Relaxed structures: In2GaAlO6

Biaxial strain was applied to In2GaAlO6 in the (11-20) plane. Positive strain is tensile. The atoms and the rest of the lattice relaxed, so that the only stress is the imposed one.

In2GaAlO6 (P-6m2), -1.5% biaxial strain in the (11-20) plane, relaxed in PBE (VASP):
{"group": "Amm2", "cell": {"a": 11.941, "b": 3.381, "c": 5.679}, "sites": [["Al", "2b", 0.5, 0, 0.6702], ["Ga", "2a", 0, 0, 0.3299], ["In", "4c", 0.2545, 0, 0.0002], ["O", "2a", 0, 0, 0.9928], ["O", "2b", 0.5, 0, 0.0061], ["O", "4c", 0.1654, 0, 0.3355], ["O", "4c", 0.3437, 0, 0.6648]]}

In2GaAlO6 (P-6m2), +1.5% biaxial strain in the (11-20) plane, relaxed in PBE (VASP):
{"group": "Amm2", "cell": {"a": 12.305, "b": 3.284, "c": 5.852}, "sites": [["Al", "2b", 0.5, 0, 0.3366], ["Ga", "2a", 0, 0, 0.6639], ["In", "4c", 0.2548, 0, 0.0001], ["O", "2a", 0, 0, 0.9939], ["O", "2b", 0.5, 0, 0.0052], ["O", "4c", 0.1649, 0, 0.6682], ["O", "4c", 0.3447, 0, 0.3319]]}

In2GaAlO6 (P-6m2), +3% biaxial strain in the (11-20) plane, relaxed in PBE (VASP):
{"group": "Amm2", "cell": {"a": 12.486, "b": 3.245, "c": 5.939}, "sites": [["Al", "2b", 0.5, 0, 0.3402], ["Ga", "2a", 0, 0, 0.6608], ["In", "4c", 0.2549, 0, 0.0002], ["O", "2a", 0, 0, 0.988], ["O", "2b", 0.5, 0, 0.0101], ["O", "4c", 0.1648, 0, 0.6691], ["O", "4c", 0.3451, 0, 0.3313]]}

In2GaAlO6 (P-6m2), +3% biaxial strain in the (11-20) plane, other dimensions held, relaxed in PBE (VASP):
{"group": "Amm2", "cell": {"a": 12.486, "b": 3.329, "c": 5.939}, "sites": [["Al", "2b", 0.5, 0, 0.3378], ["Ga", "2a", 0, 0, 0.6629], ["In", "4c", 0.255, 0, 0.0001], ["O", "2a", 0, 0, 0.9933], ["O", "2b", 0.5, 0, 0.0057], ["O", "4c", 0.1655, 0, 0.6675], ["O", "4c", 0.3447, 0, 0.3327]]}
